Relaxed structures: MgZn3B

In MgZn3B at 6 GPa, every Mg atom was replaced by Na, Ag or Cd. Each began in the structure of MgZn3B, and the atoms and the lattice relaxed at 6 GPa within its symmetry.

NaZn3B (P6/mmm), at 6 GPa, relaxed in PBE (VASP):
{"group": "P6/mmm", "cell": {"a": 5.389, "c": 5.653}, "sites": [["B", "2d", "1/3", "2/3", 0.5], ["Na", "1a", 0, 0, 0], ["Na", "1b", 0, 0, 0.5], ["Zn", "6i", 0, 0.5, 0.2254]]}

CdZn3B (P6/mmm), at 6 GPa, relaxed in PBE (VASP):
{"group": "P6/mmm", "cell": {"a": 5.404, "c": 5.637}, "sites": [["B", "2d", "1/3", "2/3", 0.5], ["Cd", "1a", 0, 0, 0], ["Cd", "1b", 0, 0, 0.5], ["Zn", "6i", 0, 0.5, 0.2284]]}
